Relaxed structures: Sb3Te4

In Sb3Te4, every Sb atom was replaced by Ti or W. Each began in the structure of Sb3Te4, and the atoms and the lattice relaxed within its symmetry.

Sb3Te4 (P63/m), unstable to distortion according to a learned potential, relaxed in r2SCAN (our DFT code):
{"group": "P6_3/m", "cell": {"a": 11.22, "c": 4.55}, "sites": [["Sb", "6h", 0.1296, 0.6733, 0.75], ["Te", "2c", "1/3", "2/3", 0.25], ["Te", "6h", 0.0336, 0.2918, 0.75]]}

Sb3Te4 (P63/m), unstable to distortion according to a learned potential, relaxed in PBEsol (GPAW):
{"group": "P6_3/m", "cell": {"a": 11.012, "c": 4.207}, "sites": [["Sb", "6h", 0.1076, 0.6503, 0.75], ["Te", "2c", "1/3", "2/3", 0.25], ["Te", "6h", 0.0398, 0.2803, 0.75]]}

Sb3Te4 (P63/m), unstable to distortion according to a learned potential, relaxed in LDA (our DFT code) (doubtful: it relaxed to a cell whose proportions differ from the given one's by over 8%):
{"group": "P6_3/m", "cell": {"a": 11.011, "c": 4.092}, "sites": [["Sb", "6h", 0.1008, 0.6457, 0.75], ["Te", "2c", "1/3", "2/3", 0.25], ["Te", "6h", 0.0444, 0.2782, 0.75]]}

Sb3Te4 (P63/m), unstable to distortion according to a learned potential, relaxed in HSE06 (our DFT code):
{"group": "P6_3/m", "cell": {"a": 10.992, "c": 4.601}, "sites": [["Sb", "6h", 0.1288, 0.671, 0.75], ["Te", "2c", "1/3", "2/3", 0.25], ["Te", "6h", 0.0317, 0.2913, 0.75]]}

Ti3Te4 (P63/m), relaxed in PBEsol (GPAW):
{"group": "P6_3/m", "cell": {"a": 10.438, "c": 3.745}, "sites": [["Te", "2c", "1/3", "2/3", 0.25], ["Te", "6h", 0.0538, 0.3452, 0.75], ["Ti", "6h", 0.127, 0.6352, 0.75]]}

Ti3Te4 (P63/m), relaxed in LDA (our DFT code):
{"group": "P6_3/m", "cell": {"a": 10.359, "c": 3.72}, "sites": [["Te", "2c", "1/3", "2/3", 0.25], ["Te", "6h", 0.0535, 0.3457, 0.75], ["Ti", "6h", 0.1279, 0.6361, 0.75]]}

Ti3Te4 (P63/m), relaxed in HSE06 (our DFT code):
{"group": "P6_3/m", "cell": {"a": 10.482, "c": 3.813}, "sites": [["Te", "2c", "1/3", "2/3", 0.25], ["Te", "6h", 0.0501, 0.346, 0.75], ["Ti", "6h", 0.1302, 0.6373, 0.75]]}

Ti3Te4 (P63/m), relaxed in HSEsol (our DFT code):
{"group": "P6_3/m", "cell": {"a": 10.385, "c": 3.765}, "sites": [["Te", "2c", "1/3", "2/3", 0.25], ["Te", "6h", 0.0512, 0.3457, 0.75], ["Ti", "6h", 0.1296, 0.6371, 0.75]]}

W3Te4 (P63/m), relaxed in PBEsol (GPAW):
{"group": "P6_3/m", "cell": {"a": 10.394, "c": 3.472}, "sites": [["Te", "2c", "1/3", "2/3", 0.25], ["Te", "6h", 0.0655, 0.3243, 0.75], ["W", "6h", 0.0908, 0.6043, 0.75]]}

W3Te4 (P63/m), relaxed in LDA (our DFT code):
{"group": "P6_3/m", "cell": {"a": 10.333, "c": 3.458}, "sites": [["Te", "2c", "1/3", "2/3", 0.25], ["Te", "6h", 0.0656, 0.3238, 0.75], ["W", "6h", 0.0904, 0.6041, 0.75]]}

W3Te4 (P63/m), relaxed in HSE06 (our DFT code):
{"group": "P6_3/m", "cell": {"a": 10.483, "c": 3.501}, "sites": [["Te", "2c", "1/3", "2/3", 0.25], ["Te", "6h", 0.0643, 0.3265, 0.75], ["W", "6h", 0.0889, 0.6022, 0.75]]}

W3Te4 (P63/m), relaxed in HSEsol (our DFT code):
{"group": "P6_3/m", "cell": {"a": 10.376, "c": 3.465}, "sites": [["Te", "2c", "1/3", "2/3", 0.25], ["Te", "6h", 0.0646, 0.3255, 0.75], ["W", "6h", 0.0905, 0.6038, 0.75]]}

Ti3Te4 (P63/m), held on the lattice of Sb3Te4, relaxed in r2SCAN (our DFT code):
{"group": "P6_3/m", "cell": {"a": 11.211, "c": 4.556}, "sites": [["Te", "2c", "1/3", "2/3", 0.25], ["Te", "6h", 0.0364, 0.3691, 0.75], ["Ti", "6h", 0.1635, 0.655, 0.75]]}

Ti3Te4 (P63/m), held on the lattice of Sb3Te4, relaxed in PBEsol (GPAW):
{"group": "P6_3/m", "cell": {"a": 11.014, "c": 4.204}, "sites": [["Te", "2c", "1/3", "2/3", 0.25], ["Te", "6h", 0.0438, 0.3621, 0.75], ["Ti", "6h", 0.1407, 0.6456, 0.75]]}

Ti3Te4 (P63/m), held on the lattice of Sb3Te4, relaxed in LDA (our DFT code):
{"group": "P6_3/m", "cell": {"a": 11.011, "c": 4.094}, "sites": [["Te", "2c", "1/3", "2/3", 0.25], ["Te", "6h", 0.0454, 0.3638, 0.75], ["Ti", "6h", 0.1395, 0.6452, 0.75]]}

Ti3Te4 (P63/m), held on the lattice of Sb3Te4, relaxed in HSE06 (our DFT code):
{"group": "P6_3/m", "cell": {"a": 10.996, "c": 4.6}, "sites": [["Te", "2c", "1/3", "2/3", 0.25], ["Te", "6h", 0.0349, 0.367, 0.75], ["Ti", "6h", 0.168, 0.6586, 0.75]]}

Ti3Te4 (P63/m), held on the lattice of Sb3Te4, relaxed in HSEsol (our DFT code) (doubtful: a control may not isolate what it is meant to, or may not be quite as described):
{"group": "P6_3/m", "cell": {"a": 10.636, "c": 4.596}, "sites": [["Te", "2c", "1/3", "2/3", 0.25], ["Te", "6h", 0.0301, 0.3594, 0.75], ["Ti", "6h", 0.1662, 0.6598, 0.75]]}
